Relaxed structures: Nb5Al3C

In Nb5Al3C, every Al atom was replaced by Ga or Sn. Each began in the structure of Nb5Al3C, and the atoms and the lattice relaxed within its symmetry.

Nb5Ga3C (P63/mcm), relaxed in PBEsol (GPAW):
{"group": "P6_3/mcm", "cell": {"a": 7.684, "c": 5.307}, "sites": [["C", "2b", 0, 0, 0], ["Ga", "6g", 0, 0.4062, 0.75], ["Nb", "4d", "1/3", "2/3", 0], ["Nb", "6g", 0, 0.2321, 0.25]]}

Nb5Sn3C (P63/mcm), relaxed in PBEsol (GPAW):
{"group": "P6_3/mcm", "cell": {"a": 8.022, "c": 5.561}, "sites": [["C", "2b", 0, 0, 0], ["Nb", "4d", "1/3", "2/3", 0], ["Nb", "6g", 0, 0.2161, 0.25], ["Sn", "6g", 0, 0.4063, 0.75]]}

Nb5Sn3C (P63/mcm), held on the lattice of Nb5Al3C, relaxed in r2SCAN (VASP):
{"group": "P6_3/mcm", "cell": {"a": 7.833, "c": 5.312}, "sites": [["C", "2b", 0, 0, 0], ["Nb", "4d", "1/3", "2/3", 0], ["Nb", "6g", 0, 0.2237, 0.25], ["Sn", "6g", 0, 0.4045, 0.75]]}

Nb5Sn3C (P63/mcm), held on the lattice of Nb5Al3C, relaxed in PBEsol (GPAW):
{"group": "P6_3/mcm", "cell": {"a": 7.793, "c": 5.271}, "sites": [["C", "2b", 0, 0, 0], ["Nb", "4d", "1/3", "2/3", 0], ["Nb", "6g", 0, 0.2238, 0.25], ["Sn", "6g", 0, 0.404, 0.75]]}
